Relaxed structures: RbMgIrCl6

One point defect at a time was put into RbMgIrCl6: Cl vacancy; Rb interstitial; Kr interstitial. The perfect cell has 27 atoms. Its lattice was held, and the atoms relaxed.

RbMgIrCl6 (P312), relaxed in r2SCAN:
{"group": "P312", "cell": {"a": 6.29, "c": 7.461}, "sites": [["Cl", "6l", 0.3699, 0.0173, 0.6822], ["Ir", "1f", "2/3", "1/3", 0.5], ["Mg", "1d", "1/3", "2/3", 0.5], ["Rb", "1a", 0, 0, 0]]}

RbMgIrCl6 (P312), relaxed in r2SCAN+D3(BJ)-ATM:
{"group": "P312", "cell": {"a": 6.257, "c": 7.384}, "sites": [["Cl", "6l", 0.369, 0.0167, 0.6843], ["Ir", "1f", "2/3", "1/3", 0.5], ["Mg", "1d", "1/3", "2/3", 0.5], ["Rb", "1a", 0, 0, 0]]}

A neutral Cl vacancy in RbMgIrCl6 (P312), 27-atom cell, spin-polarized, relaxed in r2SCAN:
26
Lattice="6.29 0 7.4614 -3.145 5.4473 7.4614 -3.145 -5.4473 7.4614" pbc="T T T"
Cl -1.128 -2.013 5.11
Cl -1.274 1.963 5.157
Rb -3.121 -5.381 7.441
Rb 0.004 -0.085 7.421
Cl 1.274 -2.097 9.543
Cl 1.301 1.829 9.712
Cl -1.999 -3.482 9.846
Cl -2.15 0.143 9.947
Cl 4.127 0.103 9.895
Cl -2.119 3.516 9.913
Mg 0.092 3.461 10.994
Mg 3.076 -1.867 11.135
Ir -0.075 -3.597 11.182
Mg -3.135 -1.793 11.23
Ir 3.156 1.808 11.187
Ir -3.119 1.857 11.256
Cl 1.854 -3.549 12.545
Cl 2.217 0.075 12.489
Cl 2.034 3.439 12.511
Cl -1.117 -2.098 12.644
Cl -3.946 0.122 12.623
Cl -1.199 2.127 12.622
Rb -0.099 0.051 14.952
Cl 1.062 -1.977 17.335
Cl -2.408 0.043 17.33
Cl 1.272 1.851 17.341

A neutral Cl vacancy in RbMgIrCl6 (P312), 27-atom cell, spin-polarized, relaxed in PBEsol:
26
Lattice="6.2567 0 7.3791 -3.1283 5.4184 7.3791 -3.1283 -5.4184 7.3791" pbc="T T T"
Cl -1.114 -2.004 5.065
Cl -1.275 1.947 5.102
Rb -3.111 -5.341 7.354
Rb -0.007 -0.086 7.355
Cl 1.247 -2.113 9.444
Cl 1.298 1.823 9.605
Cl -1.978 -3.467 9.725
Cl 4.093 0.106 9.78
Cl -2.135 0.155 9.844
Cl -2.12 3.503 9.808
Mg 0.089 3.473 10.878
Ir -0.066 -3.575 11.036
Mg 3.065 -1.86 11.02
Mg -3.118 -1.786 11.108
Ir 3.135 1.799 11.063
Ir -3.097 1.852 11.139
Cl 1.832 -3.542 12.399
Cl 2.208 0.083 12.356
Cl 2.037 3.418 12.375
Cl -1.102 -2.122 12.508
Cl -3.913 0.131 12.496
Cl -1.198 2.121 12.492
Rb -0.088 0.039 14.776
Cl 1.05 -1.976 17.139
Cl -2.395 0.064 17.104
Cl 1.274 1.835 17.153

A neutral Cl vacancy in RbMgIrCl6 (P312), 27-atom cell, spin-polarized, relaxed in r2SCAN+D3(BJ)-ATM:
26
Lattice="6.2573 0 7.3845 -3.1286 5.4189 7.3845 -3.1286 -5.4189 7.3845" pbc="T T T"
Cl -1.139 -2.004 5.078
Cl -1.271 1.955 5.12
Rb 0.086 -0.066 7.293
Rb -3.103 -5.367 7.365
Cl 1.25 -2.085 9.437
Cl 1.281 1.825 9.598
Cl -2 -3.477 9.736
Cl -2.113 0.146 9.839
Cl 4.097 0.099 9.778
Cl -2.116 3.515 9.807
Mg 0.087 3.46 10.883
Mg 3.052 -1.863 11.021
Ir -0.081 -3.596 11.072
Mg -3.115 -1.781 11.112
Ir -3.101 1.85 11.146
Ir 3.132 1.803 11.072
Cl 1.846 -3.547 12.431
Cl 2.19 0.073 12.371
Cl 2.022 3.435 12.397
Cl -1.122 -2.117 12.55
Cl -3.918 0.116 12.514
Cl -1.195 2.14 12.522
Rb -0.091 0.047 14.786
Cl 1.055 -1.959 17.142
Cl -2.388 0.044 17.118
Cl 1.263 1.833 17.149

A neutral Rb interstitial in RbMgIrCl6 (P312), 27-atom cell, spin-polarized, relaxed in r2SCAN:
{"group": "R32", "cell": {"a": 10.895, "c": 22.384}, "sites": [["Cl", "18f", 0.0867, 0.2163, 0.9382], ["Cl", "18f", 0.0899, 0.2239, 0.2695], ["Cl", "18f", 0.1041, 0.2204, 0.6081], ["Ir", "9d", 0, 0.3307, 0], ["Mg", "3a", 0, 0, 0], ["Mg", "6c", 0, 0, 0.3278], ["Rb", "3b", 0, 0, 0.5], ["Rb", "9e", 0, 0.6385, 0.5]]}

A neutral Rb interstitial in RbMgIrCl6 (P312), 27-atom cell, spin-polarized, relaxed in PBEsol:
{"group": "R32", "cell": {"a": 10.837, "c": 22.137}, "sites": [["Cl", "18f", 0.0865, 0.2174, 0.938], ["Cl", "18f", 0.0904, 0.2248, 0.2696], ["Cl", "18f", 0.1026, 0.221, 0.6078], ["Ir", "9d", 0, 0.3313, 0], ["Mg", "3a", 0, 0, 0], ["Mg", "6c", 0, 0, 0.3279], ["Rb", "3b", 0, 0, 0.5], ["Rb", "9e", 0, 0.6378, 0.5]]}

A neutral Rb interstitial in RbMgIrCl6 (P312), 27-atom cell, spin-polarized, relaxed in r2SCAN+D3(BJ)-ATM:
{"group": "R32", "cell": {"a": 10.838, "c": 22.153}, "sites": [["Cl", "18f", 0.0859, 0.2153, 0.9371], ["Cl", "18f", 0.0898, 0.2246, 0.2682], ["Cl", "18f", 0.1066, 0.2207, 0.6086], ["Ir", "9d", 0, 0.3303, 0], ["Mg", "3a", 0, 0, 0], ["Mg", "6c", 0, 0, 0.3268], ["Rb", "3b", 0, 0, 0.5], ["Rb", "9e", 0, 0.6404, 0.5]]}

A neutral Kr interstitial in RbMgIrCl6 (P312), 27-atom cell, relaxed in r2SCAN:
{"group": "R32", "cell": {"a": 10.895, "c": 22.384}, "sites": [["Cl", "18f", 0.0849, 0.2147, 0.9367], ["Cl", "18f", 0.0881, 0.2277, 0.2687], ["Cl", "18f", 0.1072, 0.5491, 0.2813], ["Ir", "9d", 0, 0.328, 0], ["Kr", "3b", 0, 0, 0.5], ["Mg", "3a", 0, 0, 0], ["Mg", "6c", 0, 0, 0.3266], ["Rb", "9e", 0, 0.6636, 0.5]]}

A neutral Kr interstitial in RbMgIrCl6 (P312), 27-atom cell, relaxed in PBEsol:
{"group": "R32", "cell": {"a": 10.837, "c": 22.137}, "sites": [["Cl", "18f", 0.0849, 0.2154, 0.9364], ["Cl", "18f", 0.0879, 0.2285, 0.2687], ["Cl", "18f", 0.1063, 0.5481, 0.2809], ["Ir", "9d", 0, 0.3279, 0], ["Kr", "3b", 0, 0, 0.5], ["Mg", "3a", 0, 0, 0], ["Mg", "6c", 0, 0, 0.3268], ["Rb", "9e", 0, 0.6633, 0.5]]}

A neutral Kr interstitial in RbMgIrCl6 (P312), 27-atom cell, relaxed in r2SCAN+D3(BJ)-ATM:
{"group": "R32", "cell": {"a": 10.838, "c": 22.153}, "sites": [["Cl", "18f", 0.0842, 0.2138, 0.9356], ["Cl", "18f", 0.0877, 0.2283, 0.2674], ["Cl", "18f", 0.1069, 0.5512, 0.2817], ["Ir", "9d", 0, 0.3274, 0], ["Kr", "3b", 0, 0, 0.5], ["Mg", "3a", 0, 0, 0], ["Mg", "6c", 0, 0, 0.3256], ["Rb", "9e", 0, 0.6641, 0.5]]}
